ZnAuGe2 (Pmn21)

This crystal was built from IrAuGe2 (Pmn21; itself made from PtSi by substitution) by replacing Ir by Zn.

PBE: plane-wave DFT (Quantum ESPRESSO), gave the structure
PET-OMAD-S: machine-learned potential, relaxed for itself

Computing times, on virtual CPUs of a shared server
Method | k-points | One run
PBE (Quantum ESPRESSO) | 10×6×6 | 2.3 min on 8 CPUs
PET-OMAD-S | n/a | under 1 s on 1 CPU
One run is the wall time to compute the 8-atom cell from scratch, at fixed geometry with those k-points, plus any analysis of its bands, orbitals and charges, which differs between methods.

The density of states is a broadened average over interpolated bands, and can be 20% or more from the value at the Fermi level itself.

The crystal is orthorhombic (Pmn21). Its primitive cell in POSCAR format:
ZnAuGe2
1.0
4.0145 0 0
0 6.4648 0
0 0 5.8185
Ge Zn Au
4 2 2
Direct
0.5 0.0782 0.9016
0 0.3968 0.091
0.5 0.6032 0.591
0 0.9218 0.4016
0 0.2777 0.6626
0.5 0.7223 0.1626
0.5 0.2388 0.3448
0 0.7612 0.8448

Property | Method and value
Formation energy (eV/atom) | PBE gives 0.109, PET-OMAD-S gives 0.083
Volume per atom (Å³) | PBE gives 18.88, PET-OMAD-S gives 17.84
Density of states at E_F (states/eV per atom) | PBE gives 0.41

It has no band gap in PBE. PBEsol in the program VASP has no result, as it relaxes the crystal to another structure. Local-orbital PBE in the program CP2K has no result, as it relaxes the crystal to another structure.

At 0 K, PET-OMAD-S finds almost no stiffness against one strain. In PBE it is unstable against its elements.